Relaxed structures: Rh4Ge3Si

In Rh4Ge3Si, one Ge atom in 12 (site 3 of 3) was replaced by Al, As or Pb. All runs used one cell of 32 atoms, in which the atoms and the lattice relaxed.

Rh4Ge3Si (Pm), relaxed in r2SCAN:
{"group": "Pm", "cell": {"a": 5.639, "b": 3.242, "c": 6.441, "beta": 90.11}, "sites": [["Ge", "1a", 0.1874, 0, 0.3522], ["Ge", "1a", 0.6895, 0, 0.7281], ["Ge", "1b", 0.3077, 0.5, 0.8529], ["Rh", "1a", 0.508, 0, 0.0918], ["Rh", "1a", 0.9984, 0, 0.0018], ["Rh", "1b", 0.5001, 0.5, 0.4871], ["Rh", "1b", 0.9941, 0.5, 0.5845], ["Si", "1b", 0.8087, 0.5, 0.2279]]}

Rh4Ge3Si (Pm), relaxed in PBEsol:
{"group": "Pm", "cell": {"a": 5.64, "b": 3.182, "c": 6.452, "beta": 90.12}, "sites": [["Ge", "1a", 0.188, 0, 0.3499], ["Ge", "1a", 0.6894, 0, 0.7307], ["Ge", "1b", 0.3075, 0.5, 0.8507], ["Rh", "1a", 0.5088, 0, 0.0929], ["Rh", "1a", 0.9994, 0, 0.9999], ["Rh", "1b", 0.4995, 0.5, 0.4864], ["Rh", "1b", 0.9934, 0.5, 0.5859], ["Si", "1b", 0.808, 0.5, 0.2299]]}

Rh4Ge3Si (Pm), relaxed in HSE06:
{"group": "Pm", "cell": {"a": 5.645, "b": 3.15, "c": 6.494, "beta": 90.1}, "sites": [["Ge", "1a", 0.1884, 0, 0.348], ["Ge", "1a", 0.6893, 0, 0.7328], ["Ge", "1b", 0.3077, 0.5, 0.8484], ["Rh", "1a", 0.5057, 0, 0.0908], ["Rh", "1a", 0.9967, 0, 0.0021], ["Rh", "1b", 0.5024, 0.5, 0.4875], ["Rh", "1b", 0.996, 0.5, 0.5851], ["Si", "1b", 0.8077, 0.5, 0.2316]]}

Al substituting for Ge (site 3 of 3) in Rh4Ge3Si (Pm), 1 in 12, relaxed in r2SCAN:
32
Lattice="-5.6755 6.3435 -0.0072 -5.6755 -6.3435 -0.0072 -5.6684 0 6.4918" pbc="T T T"
Ge -9.612 -1.555 0.965
Ge -3.936 -1.617 0.972
Al -9.606 1.586 0.982
Ge -3.925 1.586 0.972
Ge -7.439 -3.167 1.738
Ge -7.436 0.026 1.721
Ge -1.764 -0.005 1.745
Ge -7.436 3.145 1.721
Rh -11.384 -1.594 2.682
Rh -5.709 -1.578 2.689
Rh -11.395 1.586 2.699
Rh -5.697 1.586 2.701
Rh -8.517 -4.758 3.323
Rh -8.506 -1.566 3.317
Rh -8.497 1.586 3.336
Rh -8.506 4.738 3.317
Ge -10.275 -3.171 4.226
Ge -10.277 0.006 4.208
Ge -4.599 -0.001 4.233
Ge -10.277 3.166 4.208
Si -12.439 -1.59 4.972
Si -6.763 -1.582 4.979
Si -12.441 1.586 4.983
Si -6.756 1.586 5.02
Rh -8.447 -3.184 5.881
Rh -14.123 0.013 5.874
Rh -8.467 -0.018 5.895
Rh -8.467 3.19 5.895
Rh -11.358 -3.153 6.477
Rh -11.348 -0.008 6.467
Rh -5.683 -0.018 6.484
Rh -11.348 3.18 6.467

Al substituting for Ge (site 3 of 3) in Rh4Ge3Si (Pm), 1 in 12, relaxed in PBEsol:
32
Lattice="-5.6749 6.2511 -0.0075 -5.6749 -6.2511 -0.0075 -5.6675 0 6.489" pbc="T T T"
Rh -5.686 -3.104 -0.007
Rh -5.686 6.229 -0.007
Ge -3.936 -1.59 0.981
Ge -9.611 -1.536 0.973
Al -9.61 1.563 0.988
Ge -3.929 1.563 0.982
Ge -7.437 -3.122 1.725
Ge -7.435 0.026 1.709
Ge -1.762 -0.003 1.732
Ge -7.435 3.1 1.709
Rh -11.387 -1.571 2.672
Rh -5.712 -1.554 2.68
Rh -11.399 1.563 2.691
Rh -5.699 1.563 2.694
Rh -8.519 -4.688 3.325
Rh -8.509 -1.545 3.318
Rh -8.497 1.563 3.338
Rh -8.509 4.67 3.318
Ge -10.269 -3.123 4.235
Ge -10.272 0.006 4.217
Ge -4.595 -0.002 4.243
Ge -10.272 3.119 4.217
Si -12.44 -1.565 4.959
Si -6.765 -1.56 4.967
Si -12.442 1.563 4.97
Si -6.757 1.563 5.006
Rh -8.443 -3.132 5.874
Rh -14.117 0.007 5.866
Rh -8.462 -0.013 5.887
Rh -8.462 3.138 5.887
Rh -11.342 -0.005 6.476
Rh -11.342 3.13 6.476

Al substituting for Ge (site 3 of 3) in Rh4Ge3Si (Pm), 1 in 12, relaxed in HSE06:
32
Lattice="-5.6773 6.1938 -0.0047 -5.6773 -6.1938 -0.0047 -5.6732 0 6.5329" pbc="T T T"
Ge -3.941 -1.575 0.999
Ge -9.618 -1.522 0.994
Al -9.627 1.548 1.011
Ge -3.929 1.548 1.006
Ge -7.438 -3.092 1.731
Ge -7.435 0.027 1.713
Ge -1.761 -0.005 1.736
Ge -7.435 3.07 1.713
Rh -11.378 -1.566 2.703
Rh -5.701 -1.531 2.708
Rh -11.392 1.548 2.721
Rh -5.691 1.548 2.722
Rh -8.512 -4.645 3.34
Rh -8.499 -1.529 3.335
Rh -8.499 4.625 3.335
Rh -8.489 1.548 3.354
Ge -10.271 -3.097 4.28
Ge -10.275 0.006 4.257
Ge -4.594 0 4.284
Ge -10.275 3.091 4.257
Si -12.452 -1.548 4.989
Si -6.775 -1.549 4.994
Si -12.456 1.548 4.99
Si -6.766 1.548 5.035
Rh -8.463 -3.112 5.931
Rh -14.14 0.015 5.926
Rh -8.483 -0.012 5.943
Rh -8.483 3.109 5.943
Rh -11.375 -3.071 6.515
Rh -11.362 0.006 6.505
Rh -5.698 -0.026 6.52
Rh -11.362 3.091 6.505

As substituting for Ge (site 3 of 3) in Rh4Ge3Si (Pm), 1 in 12, relaxed in r2SCAN:
32
Lattice="-5.6146 6.5928 -0.0034 -5.6146 -6.5928 -0.0034 -5.6118 0 6.3863" pbc="T T T"
Ge -9.498 -1.674 0.917
Ge -3.884 -1.623 0.92
As -9.484 1.648 0.895
Ge -3.887 1.648 0.925
Ge -7.357 -3.301 1.753
Ge -7.346 -0.024 1.763
Ge -1.743 0.005 1.757
Ge -7.346 3.321 1.763
Rh -11.258 -1.638 2.648
Rh -11.25 1.648 2.635
Rh -5.654 1.648 2.644
Rh -5.643 -1.658 2.651
Rh -8.417 -4.945 3.279
Rh -8.421 -1.655 3.278
Rh -8.429 1.648 3.253
Rh -8.421 4.951 3.278
Ge -10.182 -3.295 4.109
Ge -10.181 -0.002 4.123
Ge -4.567 -0.002 4.112
Ge -10.181 3.299 4.123
Si -12.294 1.648 4.935
Si -6.687 1.648 4.92
Si -12.295 -1.649 4.953
Si -6.68 -1.648 4.957
Rh -8.391 -3.275 5.808
Rh -14.006 -0.022 5.804
Rh -8.373 0.017 5.795
Rh -8.373 3.28 5.795
Rh -11.233 -6.569 6.373
Rh -11.233 -3.32 6.373
Rh -11.243 0.013 6.375
Rh -11.243 3.283 6.375

As substituting for Ge (site 3 of 3) in Rh4Ge3Si (Pm), 1 in 12, relaxed in PBEsol:
32
Lattice="-5.6071 6.5064 -0.004 -5.6071 -6.5064 -0.004 -5.6037 0 6.3776" pbc="T T T"
Rh -5.602 -6.479 0.001
Rh -5.602 -3.281 0.001
Rh -5.615 0.013 0
Rh -5.615 3.24 0
Ge -9.488 -1.649 0.92
Ge -3.881 -1.604 0.924
As -9.471 1.627 0.903
Ge -3.882 1.627 0.934
Ge -7.348 -3.256 1.74
Ge -7.339 -0.025 1.749
Ge -1.741 0.003 1.744
Ge -7.339 3.278 1.749
Rh -11.249 -1.615 2.635
Rh -5.642 -1.638 2.639
Rh -11.24 1.627 2.621
Rh -5.655 1.627 2.631
Rh -8.413 -4.88 3.279
Rh -8.417 -1.632 3.279
Rh -8.427 1.627 3.252
Rh -8.417 4.886 3.279
Ge -10.167 -3.252 4.109
Ge -10.165 -0.002 4.125
Ge -4.56 -0.001 4.113
Ge -10.165 3.255 4.125
Si -12.281 -1.629 4.94
Si -6.674 -1.624 4.944
Si -12.283 1.627 4.923
Si -6.68 1.627 4.905
Rh -8.37 -3.237 5.789
Rh -13.977 -0.016 5.785
Rh -8.352 0.019 5.779
Rh -8.352 3.234 5.779

As substituting for Ge (site 3 of 3) in Rh4Ge3Si (Pm), 1 in 12, relaxed in HSE06:
32
Lattice="-5.6165 6.434 -0.0039 -5.6165 -6.434 -0.0039 -5.6132 0 6.4222" pbc="T T T"
Ge -9.499 -1.636 0.948
As -9.472 1.608 0.922
Ge -3.882 -1.581 0.952
Ge -3.89 1.608 0.953
Ge -7.358 -3.224 1.734
Ge -7.355 -0.028 1.749
Ge -1.742 0.007 1.738
Ge -7.355 3.245 1.749
Rh -11.237 1.608 2.638
Rh -11.252 -1.597 2.656
Rh -5.636 -1.62 2.66
Rh -5.649 1.608 2.651
Rh -8.406 -4.825 3.298
Rh -8.414 -1.626 3.297
Rh -8.423 1.608 3.268
Rh -8.414 4.843 3.297
Ge -10.187 -3.217 4.153
Ge -10.182 -0.004 4.167
Ge -4.57 0 4.157
Ge -10.182 3.221 4.167
Si -12.298 1.608 4.949
Si -6.69 1.608 4.928
Si -12.301 -1.613 4.96
Si -6.684 -1.604 4.964
Rh -8.408 -3.194 5.849
Rh -14.025 -0.023 5.845
Rh -8.388 0.019 5.833
Rh -8.388 3.198 5.833
Rh -11.242 -3.24 6.406
Rh -11.258 0.005 6.408
Rh -5.626 0.023 6.41
Rh -11.258 3.212 6.408

Pb substituting for Ge (site 3 of 3) in Rh4Ge3Si (Pm), 1 in 12, relaxed in r2SCAN:
32
Lattice="-5.6592 6.6305 -0.0058 -5.6592 -6.6305 -0.0058 -5.6536 0 6.4279" pbc="T T T"
Pb -9.618 1.658 0.843
Ge -9.577 -1.698 0.937
Ge -3.918 -1.618 0.943
Ge -3.941 1.658 0.928
Ge -7.431 -3.323 1.768
Ge -7.344 -0.012 1.784
Ge -1.772 0.008 1.774
Ge -7.344 3.327 1.784
Rh -5.693 -1.745 2.669
Rh -11.352 -1.57 2.663
Rh -5.666 1.658 2.703
Rh -11.441 1.658 2.8
Rh -8.522 -4.973 3.305
Rh -8.495 -1.599 3.254
Rh -8.495 4.914 3.254
Rh -8.426 1.658 3.373
Ge -10.255 -3.269 4.11
Ge -4.596 -0.046 4.116
Ge -10.214 0.031 4.17
Ge -10.214 3.284 4.17
Si -6.725 -1.686 4.888
Si -12.384 -1.629 4.882
Si -12.526 1.658 5.044
Si -6.668 1.658 5.052
Rh -8.404 -3.104 5.749
Rh -14.063 -0.211 5.743
Rh -8.439 0.011 5.866
Rh -8.439 3.304 5.866
Rh -11.366 -3.117 6.362
Rh -11.321 0.025 6.414
Rh -11.321 3.291 6.414
Rh -11.366 6.432 6.362

Pb substituting for Ge (site 3 of 3) in Rh4Ge3Si (Pm), 1 in 12, relaxed in PBEsol:
32
Lattice="-5.654 6.5346 -0.0083 -5.654 -6.5346 -0.0083 -5.6456 0 6.4192" pbc="T T T"
Rh -5.655 0.025 -0.006
Rh -5.655 3.243 -0.006
Pb -9.608 1.634 0.844
Ge -9.565 -1.678 0.944
Ge -3.936 1.634 0.939
Ge -3.911 -1.59 0.952
Ge -7.424 -3.278 1.751
Ge -7.342 -0.012 1.764
Ge -1.77 0.011 1.759
Ge -7.342 3.279 1.764
Rh -11.345 -1.548 2.644
Rh -5.691 -1.719 2.653
Rh -5.667 1.634 2.69
Rh -11.436 1.634 2.773
Rh -8.52 -4.901 3.312
Rh -8.492 -1.574 3.254
Rh -8.492 4.842 3.254
Rh -8.421 1.634 3.367
Ge -10.242 -3.222 4.113
Ge -4.588 -0.045 4.121
Ge -10.207 0.032 4.171
Ge -10.207 3.235 4.171
Si -6.716 -1.656 4.868
Si -12.37 -1.611 4.86
Si -12.506 1.634 5.026
Si -6.66 1.634 5.042
Rh -8.391 -3.057 5.738
Rh -14.045 -0.21 5.729
Rh -8.42 0.015 5.845
Rh -8.42 3.253 5.845
Rh -11.347 -3.064 6.367
Rh -11.347 6.331 6.367

Pb substituting for Ge (site 3 of 3) in Rh4Ge3Si (Pm), 1 in 12, relaxed in HSE06:
32
Lattice="-5.6629 6.4786 -0.0058 -5.6629 -6.4786 -0.0058 -5.6573 0 6.4587" pbc="T T T"
Pb -9.637 1.62 0.858
Ge -9.584 -1.669 0.963
Ge -3.921 -1.571 0.968
Ge -3.936 1.62 0.976
Ge -7.439 -3.245 1.755
Ge -7.347 -0.013 1.764
Ge -1.776 0.005 1.761
Ge -7.347 3.252 1.764
Rh -5.693 -1.727 2.682
Rh -11.356 -1.513 2.677
Rh -5.664 1.62 2.717
Rh -11.442 1.62 2.808
Rh -8.519 -4.859 3.319
Rh -8.494 -1.543 3.269
Rh -8.494 4.783 3.269
Rh -8.423 1.62 3.373
Ge -10.265 -3.187 4.147
Ge -4.602 -0.052 4.153
Ge -10.209 0.036 4.217
Ge -10.209 3.204 4.217
Si -6.74 -1.652 4.891
Si -12.403 -1.588 4.886
Si -12.553 1.62 5.042
Si -6.661 1.62 5.061
Rh -8.419 -3.03 5.779
Rh -14.082 -0.209 5.773
Rh -8.447 0.032 5.901
Rh -8.447 3.207 5.901
Rh -11.374 -3.021 6.396
Rh -11.329 0.053 6.442
Rh -11.329 3.186 6.442
Rh -11.374 6.26 6.396
